Relaxed structures: Pd2AgCuIn

In Pd2AgCuIn, one Ag atom in 7 was replaced by Au, Hg or Bi. All runs used one cell of 35 atoms, in which the atoms and the lattice relaxed.

Pd2AgCuIn (R3m), relaxed in PBEsol:
{"group": "R3m", "cell": {"a": 2.893, "c": 32.513}, "sites": [["Ag", "3a", 0, 0, 0.2021], ["Cu", "3a", 0, 0, 0.5991], ["In", "3a", 0, 0, 0.9992], ["Pd", "3a", 0, 0, 0.3994], ["Pd", "3a", 0, 0, 0.8002]]}

Au substituting for Ag in Pd2AgCuIn (R3m), 1 in 7, relaxed in r2SCAN:
{"group": "R3", "cell": {"a": 7.759, "c": 32.546}, "sites": [["Ag", "9b", 0.0473, 0.2371, 0.1542], ["Ag", "9b", 0.1428, 0.7134, 0.4884], ["Au", "3a", 0, 0, 0.4884], ["Cu", "3a", 0, 0, 0.8851], ["Cu", "9b", 0.0432, 0.2336, 0.5514], ["Cu", "9b", 0.1518, 0.7152, 0.8853], ["In", "3a", 0, 0, 0.2865], ["In", "9b", 0.0467, 0.2379, 0.9512], ["In", "9b", 0.1422, 0.7142, 0.2847], ["Pd", "3a", 0, 0, 0.0855], ["Pd", "3a", 0, 0, 0.6844], ["Pd", "9b", 0.0471, 0.2398, 0.3516], ["Pd", "9b", 0.0492, 0.2375, 0.7526], ["Pd", "9b", 0.1418, 0.7131, 0.6846], ["Pd", "9b", 0.143, 0.7132, 0.0861]]}

Au substituting for Ag in Pd2AgCuIn (R3m), 1 in 7, relaxed in PBEsol:
{"group": "R3", "cell": {"a": 7.66, "c": 32.484}, "sites": [["Ag", "9b", 0.0471, 0.8098, 0.1786], ["Ag", "9b", 0.1434, 0.4294, 0.5124], ["Au", "3a", 0, 0, 0.512], ["Cu", "3a", 0, 0, 0.1151], ["Cu", "9b", 0.0483, 0.814, 0.7817], ["Cu", "9b", 0.1445, 0.4322, 0.1154], ["In", "3a", 0, 0, 0.7143], ["In", "9b", 0.0476, 0.8092, 0.3818], ["In", "9b", 0.1423, 0.4287, 0.7154], ["Pd", "3a", 0, 0, 0.315], ["Pd", "3a", 0, 0, 0.9143], ["Pd", "9b", 0.0468, 0.809, 0.9817], ["Pd", "9b", 0.0471, 0.8096, 0.5806], ["Pd", "9b", 0.1417, 0.4278, 0.3148], ["Pd", "9b", 0.1442, 0.4288, 0.9141]]}

Au substituting for Ag in Pd2AgCuIn (R3m), 1 in 7, relaxed in HSE06:
{"group": "R3", "cell": {"a": 7.811, "c": 32.665}, "sites": [["Ag", "9b", 0.0478, 0.2378, 0.1538], ["Ag", "9b", 0.1432, 0.7145, 0.4875], ["Au", "3a", 0, 0, 0.4876], ["Cu", "3a", 0, 0, 0.8854], ["Cu", "9b", 0.0451, 0.2324, 0.5517], ["Cu", "9b", 0.1479, 0.7153, 0.8856], ["In", "3a", 0, 0, 0.2868], ["In", "9b", 0.0465, 0.2379, 0.9521], ["In", "9b", 0.1425, 0.7144, 0.2859], ["Pd", "3a", 0, 0, 0.0854], ["Pd", "3a", 0, 0, 0.6843], ["Pd", "9b", 0.0469, 0.2391, 0.3512], ["Pd", "9b", 0.0492, 0.2381, 0.7522], ["Pd", "9b", 0.1421, 0.713, 0.6843], ["Pd", "9b", 0.1435, 0.7134, 0.0858]]}

Hg substituting for Ag in Pd2AgCuIn (R3m), 1 in 7, relaxed in r2SCAN:
{"group": "R3", "cell": {"a": 7.777, "c": 32.589}, "sites": [["Ag", "9b", 0.0427, 0.8093, 0.3215], ["Ag", "9b", 0.1444, 0.4329, 0.6558], ["Cu", "3a", 0, 0, 0.2569], ["Cu", "9b", 0.0512, 0.8191, 0.9243], ["Cu", "9b", 0.1217, 0.4065, 0.2578], ["Hg", "3a", 0, 0, 0.6536], ["In", "3a", 0, 0, 0.8566], ["In", "9b", 0.0472, 0.8097, 0.5263], ["In", "9b", 0.1438, 0.4285, 0.8564], ["Pd", "3a", 0, 0, 0.0578], ["Pd", "3a", 0, 0, 0.4594], ["Pd", "9b", 0.0477, 0.8098, 0.7232], ["Pd", "9b", 0.0478, 0.8065, 0.1246], ["Pd", "9b", 0.1435, 0.4269, 0.458], ["Pd", "9b", 0.144, 0.4307, 0.0573]]}

Hg substituting for Ag in Pd2AgCuIn (R3m), 1 in 7, relaxed in PBEsol:
{"group": "R3", "cell": {"a": 7.675, "c": 32.531}, "sites": [["Ag", "9b", 0.0449, 0.2345, 0.0112], ["Ag", "9b", 0.1432, 0.7109, 0.345], ["Cu", "3a", 0, 0, 0.7425], ["Cu", "9b", 0.0483, 0.2482, 0.4088], ["Cu", "9b", 0.1466, 0.7163, 0.7422], ["Hg", "3a", 0, 0, 0.3449], ["In", "3a", 0, 0, 0.1426], ["In", "9b", 0.0482, 0.2382, 0.8094], ["In", "9b", 0.143, 0.7141, 0.1414], ["Pd", "3a", 0, 0, 0.5417], ["Pd", "3a", 0, 0, 0.9426], ["Pd", "9b", 0.0469, 0.2371, 0.6095], ["Pd", "9b", 0.0486, 0.2385, 0.209], ["Pd", "9b", 0.1419, 0.7149, 0.9431], ["Pd", "9b", 0.142, 0.7147, 0.5423]]}

Hg substituting for Ag in Pd2AgCuIn (R3m), 1 in 7, relaxed in HSE06:
{"group": "R3", "cell": {"a": 7.828, "c": 32.696}, "sites": [["Ag", "9b", 0.0448, 0.8102, 0.1791], ["Ag", "9b", 0.1435, 0.4323, 0.5129], ["Cu", "3a", 0, 0, 0.1142], ["Cu", "9b", 0.0487, 0.8132, 0.781], ["Cu", "9b", 0.1406, 0.428, 0.1146], ["Hg", "3a", 0, 0, 0.5142], ["In", "3a", 0, 0, 0.7133], ["In", "9b", 0.0475, 0.8094, 0.381], ["In", "9b", 0.1427, 0.4285, 0.7139], ["Pd", "3a", 0, 0, 0.3159], ["Pd", "3a", 0, 0, 0.9149], ["Pd", "9b", 0.0481, 0.8094, 0.9824], ["Pd", "9b", 0.0481, 0.808, 0.581], ["Pd", "9b", 0.1426, 0.428, 0.3155], ["Pd", "9b", 0.1431, 0.4294, 0.9145]]}

Bi substituting for Ag in Pd2AgCuIn (R3m), 1 in 7, relaxed in r2SCAN:
{"group": "R3", "cell": {"a": 7.847, "c": 32.545}, "sites": [["Ag", "9b", 0.0361, 0.8095, 0.8921], ["Ag", "9b", 0.1449, 0.4407, 0.2283], ["Bi", "3a", 0, 0, 0.2279], ["Cu", "3a", 0, 0, 0.8267], ["Cu", "9b", 0.0411, 0.8212, 0.4955], ["Cu", "9b", 0.0907, 0.376, 0.8288], ["In", "3a", 0, 0, 0.4268], ["In", "9b", 0.0465, 0.8112, 0.0995], ["In", "9b", 0.1474, 0.4276, 0.4259], ["Pd", "3a", 0, 0, 0.032], ["Pd", "3a", 0, 0, 0.6307], ["Pd", "9b", 0.0479, 0.8055, 0.2946], ["Pd", "9b", 0.052, 0.8043, 0.6959], ["Pd", "9b", 0.144, 0.426, 0.0292], ["Pd", "9b", 0.1443, 0.4344, 0.6288]]}

Bi substituting for Ag in Pd2AgCuIn (R3m), 1 in 7, relaxed in PBEsol:
{"group": "R3", "cell": {"a": 7.741, "c": 32.48}, "sites": [["Ag", "9b", 0.0385, 0.2274, 0.1533], ["Ag", "9b", 0.1434, 0.7044, 0.488], ["Bi", "3a", 0, 0, 0.4864], ["Cu", "3a", 0, 0, 0.8867], ["Cu", "9b", 0.0495, 0.4358, 0.2189], ["Cu", "9b", 0.147, 0.7101, 0.8852], ["In", "3a", 0, 0, 0.2859], ["In", "9b", 0.0527, 0.2392, 0.9544], ["In", "9b", 0.1447, 0.7138, 0.2824], ["Pd", "3a", 0, 0, 0.0845], ["Pd", "3a", 0, 0, 0.6834], ["Pd", "9b", 0.0436, 0.2343, 0.7521], ["Pd", "9b", 0.0511, 0.239, 0.3518], ["Pd", "9b", 0.1391, 0.7158, 0.0861], ["Pd", "9b", 0.1407, 0.7181, 0.6854]]}

Bi substituting for Ag in Pd2AgCuIn (R3m), 1 in 7, relaxed in HISS:
{"group": "R3", "cell": {"a": 7.872, "c": 32.636}, "sites": [["Ag", "9b", 0.0393, 0.2283, 0.1541], ["Ag", "9b", 0.1452, 0.7072, 0.488], ["Bi", "3a", 0, 0, 0.4803], ["Cu", "3a", 0, 0, 0.8868], ["Cu", "9b", 0.0489, 0.2434, 0.5525], ["Cu", "9b", 0.1473, 0.7129, 0.8865], ["In", "3a", 0, 0, 0.2873], ["In", "9b", 0.0498, 0.2388, 0.953], ["In", "9b", 0.144, 0.7148, 0.286], ["Pd", "3a", 0, 0, 0.0847], ["Pd", "3a", 0, 0, 0.6839], ["Pd", "9b", 0.0446, 0.2366, 0.7523], ["Pd", "9b", 0.0475, 0.239, 0.3507], ["Pd", "9b", 0.1349, 0.7157, 0.0855], ["Pd", "9b", 0.1447, 0.7177, 0.6838]]}
